Relaxed structures: SrAg2GeS3Se

The S and Se atoms of SrAg2GeS3Se were arranged in different patterns on the sites that they share. All patterns used one cell of 16 atoms with 8 of these sites, and the atoms and the lattice relaxed.

SrAg2GeS3Se (P1), relaxed in HSE06 (VASP):
16
Lattice="3.7628 -2.9289 4.9445 -3.9195 3.1819 4.9576 -4.8202 -6.1124 -0.004" pbc="T T T"
Ag -0.048 -0.067 0.018
S -2.542 -4.23 2.469
Sr -5.759 -3.34 2.469
S -1.117 -0.378 2.541
Ge -3.325 -0.234 2.537
S -2.728 -7.343 4.321
S -4.159 -1.231 4.33
Ag -2.537 -2.996 4.967
Ag -6.688 -0.571 4.963
Ag -0.437 -0.57 4.958
Se -6.59 -4.242 5.542
Se -0.339 -4.242 5.537
S -0.21 -1.047 7.422
Sr -3.427 -0.157 7.422
S -3.605 -3.308 7.49
Ge -5.813 -3.164 7.486

SrAg2GeS3Se (P2), relaxed in PBEsol (VASP):
{"group": "P2", "cell": {"a": 6.791, "b": 7.723, "c": 6.871, "beta": 90.52}, "sites": [["Ag", "1b", 0, 0.099, 0.5], ["Ag", "1b", 0, 0.4998, 0.5], ["Ag", "1c", 0.5, 0.6174, 0], ["Ag", "1c", 0.5, 0.993, 0], ["Ge", "1a", 0, 0.7937, 0], ["Ge", "1d", 0.5, 0.278, 0.5], ["S", "2e", 0.1907, 0.629, 0.1897], ["S", "2e", 0.191, 0.9586, 0.8122], ["S", "2e", 0.3059, 0.1159, 0.3117], ["Se", "2e", 0.3077, 0.4537, 0.7045], ["Sr", "1a", 0, 0.2853, 0], ["Sr", "1d", 0.5, 0.794, 0.5]]}

SrAg2GeS3Se (P2), relaxed in r2SCAN (VASP):
{"group": "P2", "cell": {"a": 6.86, "b": 7.783, "c": 7.024, "beta": 90.59}, "sites": [["Ag", "1b", 0, 0.0961, 0.5], ["Ag", "1b", 0, 0.5, 0.5], ["Ag", "1c", 0.5, 0.6136, 0], ["Ag", "1c", 0.5, 0.992, 0], ["Ge", "1a", 0, 0.7943, 0], ["Ge", "1d", 0.5, 0.2785, 0.5], ["S", "2e", 0.1887, 0.6312, 0.1855], ["S", "2e", 0.1887, 0.9576, 0.8171], ["S", "2e", 0.3079, 0.1181, 0.3163], ["Se", "2e", 0.3096, 0.4524, 0.6993], ["Sr", "1a", 0, 0.2874, 0], ["Sr", "1d", 0.5, 0.7942, 0.5]]}

SrAg2GeS3Se (P21), relaxed in PBEsol (VASP):
{"group": "P2_1", "cell": {"a": 6.89, "b": 6.786, "c": 7.707, "beta": 90.42}, "sites": [["Ag", "2a", 0.2376, 0.4966, 0.055], ["Ag", "2a", 0.258, 0.4763, 0.4414], ["Ge", "2a", 0.2446, 0.9833, 0.2587], ["S", "2a", 0.0519, 0.801, 0.0902], ["S", "2a", 0.0577, 0.1776, 0.4202], ["S", "2a", 0.4318, 0.7913, 0.4241], ["Se", "2a", 0.4453, 0.1845, 0.0852], ["Sr", "2a", 0.2395, 0.9897, 0.7463]]}

SrAg2GeS3Se (P21), relaxed in r2SCAN (VASP):
{"group": "P2_1", "cell": {"a": 7.041, "b": 6.858, "c": 7.769, "beta": 90.61}, "sites": [["Ag", "2a", 0.2391, 0.4959, 0.0553], ["Ag", "2a", 0.2566, 0.4783, 0.4443], ["Ge", "2a", 0.2447, 0.9837, 0.2578], ["S", "2a", 0.0572, 0.8022, 0.0908], ["S", "2a", 0.0626, 0.1757, 0.4178], ["S", "2a", 0.4276, 0.7946, 0.4222], ["Se", "2a", 0.4412, 0.1822, 0.087], ["Sr", "2a", 0.2396, 0.9878, 0.7467]]}
